Computed properties of SrMnPdAs2 (I-4m2)

The starting structure is a calculated one from the Alexandria database (agm005022556).

The geometry is from PBEsol (our DFT code, 420 eV cutoff) under symmetry constraints. Single-point runs followed with the hybrid HSE06 (our DFT code). Values from the machine-learned potential MACE-MPA-0 follow a separate relaxation.

Computing times, on virtual CPUs of a shared AMD EPYC server
Method | k-points | One run
PBEsol (our DFT code) | 9×9×9 | 80 s on 1 CPU
r2SCAN (our DFT code) | 9×9×9 | 83 s on 1 CPU
HSEsol (our DFT code) | 5×5×5 | 2.2 min on 2 CPUs
HSE06 (our DFT code) | 9×9×9 | 75 s on 16 CPUs
MACE-MPA-0 | n/a | under 1 s on 1 CPU
PBEsol+DMFT (w2dynamics) | 8×8×8 | not given
One run is the wall time to compute the 5-atom cell from scratch, at fixed geometry with those k-points, plus any analysis of its bands, orbitals and charges, which differs between methods. DMFT's k-points and times are for primitive cells, which can have fewer atoms, and one run covers its bands and all the iterations of its loop.

The formation energy's elemental references include antiferromagnetic fcc Mn. HSE06 tends to make a metal's bands too wide and its moments too large, so a GGA is often nearer to measurement. The density of states is a broadened average over interpolated bands, and can be 20% or more from the value at the Fermi level itself. Bulk SrMnPdAs2 was computed with parallel spins. At its relaxed geometry under PBEsol, the lower of two antiparallel starts ends about 25 meV per magnetic atom higher, and no other order was tried.

The crystal is tetragonal (I-4m2). Its primitive cell in fractional coordinates:
a, b, c = 4.165, 4.165, 6.349 Å; α, β, γ = 109.15°, 70.85°, 90°
Mn 0.25 0.25 0.5
As 0.371 0.629 0.258
As 0.629 0.371 0.742
Sr 0 0 0
Pd 0.75 0.75 0.5

At 0 K, PBEsol finds no imaginary vibration at the zone centre.

Formation energy (eV/atom): PBEsol gives −0.656, MACE-MPA-0 gives −0.672
Spin moment per atom (μB): PBEsol gives 0.67, HSE06 gives 0.81
Volume per atom (Å³): PBEsol gives 19.51, MACE-MPA-0 gives 21.16
Bulk modulus (GPa): PBEsol gives 66, MACE-MPA-0 gives 54
Density of states at E_F (states/eV per atom): PBEsol gives 0.55, HSE06 gives 0.32

It has no band gap in PBEsol. It has none in HSE06 either. r2SCAN in our DFT code disagrees on the formation energy, giving −0.846 eV/atom. OFR2 in the program VASP has no result, as it failed a test of convergence. Dynamical mean-field theory (PBEsol+DMFT in w2dynamics; U = 6 eV and J = 0.76 eV on Mn d; U = 5.1 eV and J = 0.7 eV on Pd d; a static U of 2 eV on As p) describes the paramagnet at 600 K. Such results depend on U and J, and some true Mott insulators stay metals. The paramagnet is a bad metal, in which d electrons of Mn scatter too strongly to form quasiparticles, so it has no mass enhancement. It has unscreened d moments of up to 3.3 μB.